Relaxed structures: LiNbO3

In LiNbO3, one Nb atom in 8 was replaced by Zr or Ta. All runs used one cell of 40 atoms, in which the atoms and the lattice relaxed.

Zr substituting for Nb in LiNbO3 (R3c), 1 in 8, spin-polarized, relaxed in LDA (VASP):
{"group": "R3", "cell": {"a": 10.174, "c": 13.767}, "sites": [["Li", "3a", 0, 0, 0.2849], ["Li", "3a", 0, 0, 0.7811], ["Li", "9b", 0.001, 0.4998, 0.2814], ["Li", "9b", 0.1667, 0.8317, 0.1149], ["Nb", "3a", 0, 0, 0.4989], ["Nb", "9b", 0.1668, 0.3339, 0.3325], ["Nb", "9b", 0.1675, 0.8279, 0.8306], ["O", "9b", 0.0038, 0.8182, 0.7316], ["O", "9b", 0.0059, 0.6879, 0.2332], ["O", "9b", 0.0064, 0.3192, 0.73], ["O", "9b", 0.0066, 0.1876, 0.2316], ["O", "9b", 0.0132, 0.1638, 0.892], ["O", "9b", 0.0172, 0.8565, 0.3985], ["O", "9b", 0.1731, 0.0231, 0.5644], ["O", "9b", 0.1732, 0.6894, 0.7316], ["Zr", "3a", 0, 0, 0.9925]]}

Ta substituting for Nb in LiNbO3 (R3c), 1 in 8, relaxed in LDA (VASP):
{"group": "R3", "cell": {"a": 10.147, "c": 13.689}, "sites": [["Li", "3a", 0, 0, 0.2825], ["Li", "3a", 0, 0, 0.7802], ["Li", "9b", 0.0002, 0.5003, 0.7818], ["Li", "9b", 0.0005, 0.5, 0.2819], ["Nb", "3a", 0, 0, 0.4983], ["Nb", "9b", 0.1667, 0.8332, 0.3319], ["Nb", "9b", 0.1671, 0.8317, 0.831], ["O", "9b", 0.0058, 0.3178, 0.7309], ["O", "9b", 0.0062, 0.6881, 0.2308], ["O", "9b", 0.0062, 0.8182, 0.7307], ["O", "9b", 0.0063, 0.1883, 0.2309], ["O", "9b", 0.0153, 0.8548, 0.3974], ["O", "9b", 0.016, 0.161, 0.8974], ["O", "9b", 0.1728, 0.0218, 0.5641], ["O", "9b", 0.1734, 0.1512, 0.0641], ["Ta", "3a", 0, 0, 0.9953]]}
